Triclinic K3Mn2NiO6 from first principles

The starting structure is that of RbMnO2 (P-1), with the Mn on one of its sites replaced by Ni, and Rb replaced by K.

Method
VASP relaxed the atoms and the lattice in PBE+U, with PBE PAW potentials (O, K_sv, Mn_pv, Ni_pv), a 520 eV cutoff, Gaussian smearing of 0.05 eV, U = 3.9 eV on Mn d, U = 6.2 eV on Ni d and 4×3×3 k-points along the computed cell's own vectors. r2SCAN was run once at that geometry, with no U, from the same starting spins. The spins are collinear and spin–orbit coupling is left out, so no moment has an orbital part. An atom's moment is the part within a sphere round it, so the atoms' moments needn't add up to the cell's. In a test, such moments on V to Ni lay typically 0.2 to 0.4 μB from measured ordered moments. In a test, a search of spin orders like the one below ended with antiparallel spins for three in four known antiferromagnets, and with parallel ones for seven in eight ferromagnets.

Computing times, on virtual CPUs of a shared Intel Xeon server
Method | k-points | Work | Runs | Total CPU time
PBE+U (VASP) | 4×3×3 | 1 cell of 24 atoms, relaxed | 12 | 19 h
r2SCAN (VASP) | 4×3×3 | 1 cell of 24 atoms, fixed geometry | 1 | 97 min
A total includes any relaxation, mostly from another method's geometry, and further runs for band edges, spin states, other properties or references, whose cells and meshes can differ.

The PBE+U formation energy is against the pure elements, each relaxed by the same method but with no U on Mn or Ni. It includes the fitted corrections of Wang et al. (2021) that the Materials Project uses: −0.687 eV for each O, −1.668 eV for each Mn and −2.541 eV for each Ni. In a test on known compounds, such values lay typically 0.05 eV per atom from measured enthalpies, and over 0.18 in one case of ten. It doesn't show whether the crystal is stable against other compounds.

Structure
The crystal is triclinic, P-1 (No. 2), with a = 6.359 Å, b = 7.521 Å, c = 8.545 Å, α = 75.5°, β = 88.3°, γ = 80.0°. These and the sites are of the conventional cell, and the computed one has 24 atoms.

Element | Site | Position | Spin moment in PBE+U (μB) | Spin moment in r2SCAN (μB)
O | 2i | 0.2183, 0.7732, 0.3559 | 0.05 | 0.04
O | 2i | 0.7982, 0.2285, 0.3049 | −0.02 | 0.03
O | 2i | 0.2213, 0.7724, 0.0351 | 0.05 | 0.04
O | 2i | 0.3852, 0.3722, 0.6141 | 0.09 | 0.09
O | 2i | 0.6162, 0.6282, 0.0517 | 0.09 | 0.09
O | 2i | 0.3907, 0.3772, 0.2809 | −0.10 | −0.13
K | 2i | 0.1470, 0.1036, 0.1223 | 0.00 | 0.00
K | 2i | 0.1617, 0.1398, 0.5267 | 0.00 | 0.00
K | 2i | 0.0219, 0.4493, 0.7710 | 0.00 | 0.00
Mn | 2i | 0.6015, 0.3240, 0.4555 | 3.81 | 3.63
Mn | 2i | 0.5980, 0.3193, 0.1202 | 3.82 | 3.65
Ni | 2i | 0.4135, 0.6757, 0.2124 | −1.13 | −0.80

Results
Property | Method and value
Net spin moment of the 24-atom cell | PBE+U gives 14.00 μB, r2SCAN gives 14.00 μB
Formation energy | PBE+U gives −1.741 eV/atom
Volume | PBE+U gives 16.24 Å³ per atom

In PBE+U the state given has antiparallel spins that don't cancel, and a gap at the computed k-points. Its spins started with sizes of 5 μB on Mn and 1 μB on Ni. The crystal was first relaxed from a start with parallel spins, and two other patterns of signs were then tried at that geometry. The lower lay 16 meV per atom of Mn or Ni below the first state, so it was relaxed in its turn and is the one given. The first had parallel spins, with a net moment of 18.00 μB for this cell. An order that wasn't tried may lie lower. The relaxation kept the symmetry of the atoms and their starting spins. Any distortions of under 0.02 Å were then averaged out.